MgLi2SiSSe3 (Cm)

This crystal was built from MgCu2SiSSe3 (Cm) by replacing Cu by Li.

Structure relaxed by r2SCAN in our DFT code. Also run on that structure: the hybrid HSE06 (VASP) and the hybrid HSE12 (VASP). Relaxed separately: PBEsol (our DFT code).

Computing times, on virtual CPUs of a shared AMD EPYC server
Method | k-points | One run
r2SCAN (our DFT code) | 6×6×5 | 62 s on 1 CPU
PBEsol (our DFT code) | 6×6×5 | 55 s on 1 CPU
SCAN+rVV10 (VASP) | 6×6×5 | not given
HSE12 (VASP) | 3×3×3 | not given
HSE06 (VASP) | 3×3×3 | not given
One run is the wall time to compute the 8-atom cell from scratch, at fixed geometry with those k-points, plus any analysis of its bands, orbitals and charges, which differs between methods.

The formation energy's elemental references include the S8 molecule. HSE12 is a refit of the screened hybrid HSE06, with more exact exchange.

Property | Method and value
Band gap (eV) | r2SCAN gives 2.96, HSE06 gives 3.46, PBEsol gives 2.35, HSE12 gives 3.78
Formation energy (eV/atom) | r2SCAN gives −1.180, PBEsol gives −1.006
Volume per atom (Å³) | r2SCAN gives 22.50, PBEsol gives 22.17
Mean static permittivity | r2SCAN gives 6.8, PBEsol gives 7.4
Bulk modulus (GPa) | PBEsol gives 39
Harmonic-mean electron mass (m_e) | PBEsol gives 0.253
Long-wavelength refractive index | r2SCAN gives 2.10, PBEsol gives 2.22
Shear modulus (GPa) | PBEsol gives 16
Debye temperature from elasticity (K) | PBEsol gives 264
Highest TO phonon at Γ (cm⁻¹) | r2SCAN gives 490, PBEsol gives 486

In r2SCAN the valence edge is mainly Se p.

At 0 K, r2SCAN finds no imaginary vibration at the zone centre.

The crystal is monoclinic, Cm (No. 8), with a = 7.892 Å, b = 7.979 Å, c = 6.908 Å, β = 124.2°. Its sites are Mg 2a (0.513, 0, 0.519); Si 2a (0.001, 0, 0.517); S 2a (0.894, 0, 0.742); Li 4b (0.003, 0.238, 0.004); Se 2a (0.351, 0, 0.761), 4b (0.386, 0.274, 0.274). Li has 1 S at 2.42 and 3 Se at 2.51 to 2.52 Å; Mg has 1 S at 2.49 and 3 Se at 2.59 to 2.62 Å; Si has 1 S at 2.14 and 3 Se at 2.28 to 2.29 Å.